Crystal record: MgLiSn (F-43m)

This crystal was modelled from MgCuSn (F-43m) by replacing Cu by Li.

Structure relaxed by PBEsol in the program GPAW. Relaxed separately: the machine-learned potential PET-OMat-S and PBE (VASP).

Computing times, on virtual CPUs of a shared server
Method | k-points | One run
PBEsol (GPAW) | 10×10×10 | 23 s on 2 CPUs
PBE (VASP) | 10×10×10 | not given
MS2 (GPAW) | 10×10×10 | 58 s on 2 CPUs
PET-OMat-S | n/a | under 1 s on 1 CPU
One run is the wall time to compute the 3-atom cell from scratch, at fixed geometry with those k-points, plus any analysis of its bands, orbitals and charges, which differs between methods.

The density of states is a broadened average over interpolated bands, and can be 20% or more from the value at the Fermi level itself. The Fermi velocity is from interpolated bands, which at times puts it 10 to 20% too low.

{"space_group": "F-43m (No. 216)", "abc_angstrom": [6.357, 6.357, 6.357], "angles": [90, 90, 90], "sites": [["Mg", "4d", 0.25, 0.25, 0.75], ["Li", "4a", 0, 0, 0], ["Sn", "4c", 0.25, 0.25, 0.25]]}

Formation energy (eV/atom): PBEsol gives −0.121, PET-OMat-S gives −0.124, PBE gives −0.102
Volume per atom (Å³): PBEsol gives 21.41, PET-OMat-S gives 21.88, PBE gives 22.29
Bulk modulus (GPa): PBEsol gives 37, PET-OMat-S gives 43, PBE gives 34
Density of states at E_F (states/eV per atom): PBEsol gives 0.43, PBE gives 0.45
Shear modulus (GPa): PBEsol gives 14, PET-OMat-S gives 12, PBE gives 13
Debye temperature from elasticity (K): PBEsol gives 229, PET-OMat-S gives 214, PBE gives 221
Highest phonon at Γ (cm⁻¹): PBEsol gives 390, PET-OMat-S gives 374, PBE gives 370
Mean Fermi velocity (10⁵ m/s): PBEsol gives 8.4, PBE gives 8.3

It has no band gap in PBEsol, and the states at the Fermi level are mainly Sn p.

At 0 K, PBEsol finds no imaginary vibration at the zone centre.